Relaxed structures: MoIr3

In MoIr3, one Mo atom in 6 was replaced by Cr, Mn or Ta. All runs used one cell of 24 atoms, in which the atoms and the lattice relaxed.

MoIr3 (P63/mmc), relaxed in PBEsol:
{"group": "P6_3/mmc", "cell": {"a": 5.479, "c": 4.371}, "sites": [["Ir", "6h", 0.1663, 0.3325, 0.75], ["Mo", "2c", "1/3", "2/3", 0.25]]}

Cr substituting for Mo in MoIr3 (P63/mmc), 1 in 6, relaxed in PBEsol:
{"group": "R32", "cell": {"a": 9.464, "c": 13.063}, "sites": [["Cr", "3a", 0, 0, 0], ["Ir", "9d", 0, 0.5006, 0], ["Ir", "9e", 0, 0.8324, 0.5], ["Ir", "18f", 0.0001, 0.8347, 0.1656], ["Ir", "18f", 0.0015, 0.5013, 0.6664], ["Mo", "6c", 0, 0, 0.333], ["Mo", "9e", 0, 0.3331, 0.5]]}

Cr substituting for Mo in MoIr3 (P63/mmc), 1 in 6, relaxed in r2SCAN:
{"group": "R32", "cell": {"a": 9.502, "c": 13.114}, "sites": [["Cr", "3b", 0, 0, 0.5], ["Ir", "9d", 0, 0.8323, 0], ["Ir", "9e", 0, 0.5006, 0.5], ["Ir", "18f", 0.0001, 0.8347, 0.6656], ["Ir", "18f", 0.0017, 0.5016, 0.1664], ["Mo", "6c", 0, 0, 0.167], ["Mo", "9d", 0, 0.3331, 0]]}

Mn substituting for Mo in MoIr3 (P63/mmc), 1 in 6, spin-polarized, relaxed in PBEsol:
{"group": "R32", "cell": {"a": 9.468, "c": 13.095}, "sites": [["Ir", "9d", 0, 0.8325, 0], ["Ir", "9e", 0, 0.5008, 0.5], ["Ir", "18f", 0.0002, 0.8332, 0.6671], ["Ir", "18f", 0.0003, 0.5004, 0.8334], ["Mn", "3b", 0, 0, 0.5], ["Mo", "6c", 0, 0, 0.1681], ["Mo", "9d", 0, 0.3335, 0]]}

Mn substituting for Mo in MoIr3 (P63/mmc), 1 in 6, spin-polarized, relaxed in r2SCAN:
{"group": "R32", "cell": {"a": 9.514, "c": 13.175}, "sites": [["Ir", "9d", 0, 0.5009, 0], ["Ir", "9e", 0, 0.8325, 0.5], ["Ir", "18f", 0.0001, 0.832, 0.168], ["Ir", "18f", 0.0013, 0.5008, 0.3331], ["Mn", "3a", 0, 0, 0], ["Mo", "6c", 0, 0, 0.3313], ["Mo", "9e", 0, 0.3339, 0.5]]}

Ta substituting for Mo in MoIr3 (P63/mmc), 1 in 6, relaxed in PBEsol:
{"group": "R32", "cell": {"a": 9.503, "c": 13.146}, "sites": [["Ir", "9d", 0, 0.5002, 0], ["Ir", "9e", 0, 0.8333, 0.5], ["Ir", "18f", 0.0001, 0.8315, 0.8326], ["Ir", "18f", 0.0015, 0.5006, 0.333], ["Mo", "6c", 0, 0, 0.3327], ["Mo", "9e", 0, 0.3337, 0.5], ["Ta", "3a", 0, 0, 0]]}

Ta substituting for Mo in MoIr3 (P63/mmc), 1 in 6, relaxed in r2SCAN:
{"group": "R32", "cell": {"a": 9.542, "c": 13.196}, "sites": [["Ir", "9d", 0, 0.5002, 0], ["Ir", "9e", 0, 0.8332, 0.5], ["Ir", "18f", 0.0001, 0.8313, 0.8326], ["Ir", "18f", 0.0014, 0.5005, 0.333], ["Mo", "6c", 0, 0, 0.3327], ["Mo", "9e", 0, 0.3337, 0.5], ["Ta", "3a", 0, 0, 0]]}
